Relaxed structures: Pb3Sn2S2Se3

In Pb3Sn2S2Se3, one Pb atom in 9 (site 1 of 3) was replaced by Sb or Bi. All runs used one cell of 30 atoms, in which the atoms and the lattice relaxed.

Pb3Sn2S2Se3 (Cm), relaxed in PBEsol (VASP):
{"group": "Cm", "cell": {"a": 7.288, "b": 4.219, "c": 17.39, "beta": 97.92}, "sites": [["Pb", "2a", 0.1019, 0.5, 0.8077], ["Pb", "2a", 0.1991, 0, 0.5971], ["Pb", "2a", 0.2964, 0.5, 0.3865], ["S", "2a", 0.0965, 0, 0.2878], ["S", "2a", 0.2012, 0.5, 0.1043], ["Se", "2a", 0.304, 0, 0.9133], ["Se", "2a", 0.4008, 0.5, 0.702], ["Se", "2a", 0.4976, 0, 0.4913], ["Sn", "2a", 0.0033, 0, 0.0132], ["Sn", "2a", 0.399, 0, 0.1967]]}

Sb substituting for Pb (site 1 of 3) in Pb3Sn2S2Se3 (Cm), 1 in 9, relaxed in PBEsol (VASP):
30
Lattice="6.2721 -3.6212 0.0586 6.2354 3.5575 0.0293 -1.9715 1.1383 17.523" pbc="T T T"
Sn 0.009 0.021 0.226
Sn 8.369 -0.06 0.271
Sn 4.156 -0.04 0.255
S 10.427 1.136 1.92
S 2.09 1.18 1.861
S 6.249 1.164 1.958
Sn 6.283 -1.241 3.508
Sn 4.226 2.332 3.482
Sn 8.348 2.337 3.508
S 4.311 0.016 5.139
S 6.274 3.416 5.139
S 8.221 0.025 5.197
Sb 6.307 1.13 6.803
Pb 2.133 1.163 6.792
Pb 10.464 1.108 6.851
Se 4.286 2.297 8.55
Se 6.309 -1.171 8.578
Se 8.301 2.279 8.578
Pb 4.222 -0.069 10.496
Pb 8.42 -0.089 10.528
Pb 0.068 -0.022 10.467
Se 2.164 1.141 12.315
Se 6.327 1.119 12.3
Se 10.498 1.092 12.374
Pb 6.353 -1.278 14.203
Pb 4.263 2.311 14.193
Pb 8.416 2.295 14.203
Se 0.112 -0.058 16.042
Se 4.275 -0.089 16.071
Se 8.451 -0.107 16.101

Bi substituting for Pb (site 1 of 3) in Pb3Sn2S2Se3 (Cm), 1 in 9, relaxed in PBEsol (VASP):
30
Lattice="6.2807 -3.6262 0.059 6.2445 3.5635 0.0295 -1.9732 1.1392 17.5714" pbc="T T T"
Sn 0.008 0.022 0.221
Sn 8.374 -0.056 0.27
Sn 4.16 -0.039 0.251
S 4.192 -2.417 1.88
S 2.084 1.183 1.851
S 6.27 1.159 1.936
Sn 6.296 -1.235 3.496
Sn 4.224 2.34 3.475
Sn 8.356 2.333 3.496
S 4.279 0.008 5.12
S 6.272 3.459 5.12
S 8.295 -0.01 5.161
Bi 6.31 1.136 6.841
Pb 2.132 1.163 6.808
Pb 10.479 1.115 6.867
Se 6.322 -1.212 8.639
Se 4.265 2.317 8.598
Se 8.35 2.3 8.639
Pb 0.072 -0.034 10.521
Pb 4.24 -0.066 10.551
Pb 8.421 -0.083 10.583
Se 2.17 1.141 12.357
Se 6.34 1.119 12.358
Se 10.516 1.093 12.416
Pb 4.262 2.319 14.239
Pb 6.364 -1.284 14.255
Pb 8.432 2.299 14.255
Se 0.113 -0.058 16.084
Se 4.281 -0.09 16.113
Se 8.463 -0.107 16.139
